Relaxed structures: YCu2AlGa

In YCu2AlGa at 5 GPa, every Ga atom was replaced by Ge, Cd or In. Each began in the structure of YCu2AlGa, and the atoms and the lattice relaxed at 5 GPa within its symmetry.

YCu2AlGa (I4mm), at 5 GPa, relaxed in r2SCAN (VASP):
{"group": "I4mm", "cell": {"a": 4.098, "c": 9.723}, "sites": [["Al", "2a", 0, 0, 0.3731], ["Cu", "4b", 0, 0.5, 0.2502], ["Ga", "2a", 0, 0, 0.625], ["Y", "2a", 0, 0, 0.0016]]}

YCu2AlGa (I4mm), at 5 GPa, relaxed in PBEsol (GPAW):
{"group": "I4mm", "cell": {"a": 4.077, "c": 9.732}, "sites": [["Al", "2a", 0, 0, 0.3734], ["Cu", "4b", 0, 0.5, 0.2503], ["Ga", "2a", 0, 0, 0.6243], ["Y", "2a", 0, 0, 0.0016]]}

YCu2AlGe (I4mm), at 5 GPa, relaxed in r2SCAN (VASP):
{"group": "I4mm", "cell": {"a": 4.011, "c": 10.051}, "sites": [["Al", "2a", 0, 0, 0.3774], ["Cu", "4b", 0, 0.5, 0.25], ["Ge", "2a", 0, 0, 0.6197], ["Y", "2a", 0, 0, 0.0029]]}

YCu2AlGe (I4mm), at 5 GPa, relaxed in PBEsol (GPAW):
{"group": "I4mm", "cell": {"a": 3.983, "c": 10.055}, "sites": [["Al", "2a", 0, 0, 0.3779], ["Cu", "4b", 0, 0.5, 0.2496], ["Ge", "2a", 0, 0, 0.6192], ["Y", "2a", 0, 0, 0.0037]]}

YCu2AlCd (I4mm), at 5 GPa, relaxed in r2SCAN (VASP):
{"group": "I4mm", "cell": {"a": 4.283, "c": 9.692}, "sites": [["Al", "2a", 0, 0, 0.361], ["Cd", "2a", 0, 0, 0.6221], ["Cu", "4b", 0, 0.5, 0.2616], ["Y", "2a", 0, 0, 0.9938]]}

YCu2AlCd (I4mm), at 5 GPa, relaxed in PBEsol (GPAW):
{"group": "I4mm", "cell": {"a": 4.144, "c": 10.125}, "sites": [["Al", "2a", 0, 0, 0.3692], ["Cd", "2a", 0, 0, 0.6185], ["Cu", "4b", 0, 0.5, 0.2599], ["Y", "2a", 0, 0, 0.9925]]}

YCu2AlIn (I4mm), at 5 GPa, relaxed in r2SCAN (VASP):
{"group": "I4mm", "cell": {"a": 4.215, "c": 10.095}, "sites": [["Al", "2a", 0, 0, 0.3653], ["Cu", "4b", 0, 0.5, 0.2606], ["In", "2a", 0, 0, 0.6219], ["Y", "2a", 0, 0, 0.9916]]}

YCu2AlIn (I4mm), at 5 GPa, relaxed in PBEsol (GPAW):
{"group": "I4mm", "cell": {"a": 4.178, "c": 10.073}, "sites": [["Al", "2a", 0, 0, 0.3671], ["Cu", "4b", 0, 0.5, 0.2599], ["In", "2a", 0, 0, 0.6212], ["Y", "2a", 0, 0, 0.992]]}
